Relaxed structures: Pd2AuMg

A uniaxial stress strained Pd2AuMg along [110]. Positive strain is tensile. The atoms and the rest of the lattice relaxed, so that the only stress is the imposed one.

Pd2AuMg (P42/mmc), +0.5% uniaxial strain along [110], relaxed in r2SCAN (VASP):
{"group": "Cccm", "cell": {"a": 9.174, "b": 9.207, "c": 6.046}, "sites": [["Au", "4d", 0, 0.5, 0], ["Au", "4e", 0.25, 0.25, 0], ["Mg", "4c", 0, 0, 0], ["Mg", "4f", 0.25, 0.25, 0.5], ["Pd", "8g", 0.2421, 0, 0.25], ["Pd", "8h", 0, 0.2422, 0.25]]}

Pd2AuMg (P42/mmc), +0.5% uniaxial strain along [110], relaxed in PBEsol (VASP):
{"group": "Cccm", "cell": {"a": 9.107, "b": 9.137, "c": 6.006}, "sites": [["Au", "4d", 0, 0.5, 0], ["Au", "4e", 0.25, 0.25, 0], ["Mg", "4c", 0, 0, 0], ["Mg", "4f", 0.25, 0.25, 0.5], ["Pd", "8g", 0.244, 0, 0.25], ["Pd", "8h", 0, 0.2442, 0.25]]}

Pd2AuMg (P42/mmc), +1% uniaxial strain along [110], relaxed in r2SCAN (VASP):
{"group": "Cccm", "cell": {"a": 9.184, "b": 9.253, "c": 6.02}, "sites": [["Au", "4d", 0, 0.5, 0], ["Au", "4e", 0.25, 0.25, 0], ["Mg", "4c", 0, 0, 0], ["Mg", "4f", 0.25, 0.25, 0.5], ["Pd", "8g", 0.242, 0, 0.25], ["Pd", "8h", 0, 0.2422, 0.25]]}

Pd2AuMg (P42/mmc), +1% uniaxial strain along [110], relaxed in PBEsol (VASP):
{"group": "Cccm", "cell": {"a": 9.119, "b": 9.182, "c": 5.979}, "sites": [["Au", "4d", 0, 0.5, 0], ["Au", "4e", 0.25, 0.25, 0], ["Mg", "4c", 0, 0, 0], ["Mg", "4f", 0.25, 0.25, 0.5], ["Pd", "8g", 0.244, 0, 0.25], ["Pd", "8h", 0, 0.2442, 0.25]]}

Pd2AuMg (P42/mmc), +1.5% uniaxial strain along [110], relaxed in r2SCAN (VASP):
{"group": "Cccm", "cell": {"a": 9.193, "b": 9.299, "c": 5.996}, "sites": [["Au", "4d", 0, 0.5, 0], ["Au", "4e", 0.25, 0.25, 0], ["Mg", "4c", 0, 0, 0], ["Mg", "4f", 0.25, 0.25, 0.5], ["Pd", "8g", 0.242, 0, 0.25], ["Pd", "8h", 0, 0.2422, 0.25]]}

Pd2AuMg (P42/mmc), +1.5% uniaxial strain along [110], relaxed in PBEsol (VASP):
{"group": "Cccm", "cell": {"a": 9.13, "b": 9.228, "c": 5.954}, "sites": [["Au", "4d", 0, 0.5, 0], ["Au", "4e", 0.25, 0.25, 0], ["Mg", "4c", 0, 0, 0], ["Mg", "4f", 0.25, 0.25, 0.5], ["Pd", "8g", 0.2439, 0, 0.25], ["Pd", "8h", 0, 0.2443, 0.25]]}

Pd2AuMg (P42/mmc), +1.5% uniaxial strain along [110], other dimensions held, relaxed in r2SCAN (VASP):
{"group": "Cccm", "cell": {"a": 9.162, "b": 9.299, "c": 6.075}, "sites": [["Au", "4d", 0, 0.5, 0], ["Au", "4e", 0.25, 0.25, 0], ["Mg", "4c", 0, 0, 0], ["Mg", "4f", 0.25, 0.25, 0.5], ["Pd", "8g", 0.2423, 0, 0.25], ["Pd", "8h", 0, 0.2425, 0.25]]}

Pd2AuMg (P42/mmc), +1.5% uniaxial strain along [110], other dimensions held, relaxed in PBEsol (VASP):
{"group": "Cccm", "cell": {"a": 9.091, "b": 9.228, "c": 6.037}, "sites": [["Au", "4d", 0, 0.5, 0], ["Au", "4e", 0.25, 0.25, 0], ["Mg", "4c", 0, 0, 0], ["Mg", "4f", 0.25, 0.25, 0.5], ["Pd", "8g", 0.2442, 0, 0.25], ["Pd", "8h", 0, 0.2448, 0.25]]}
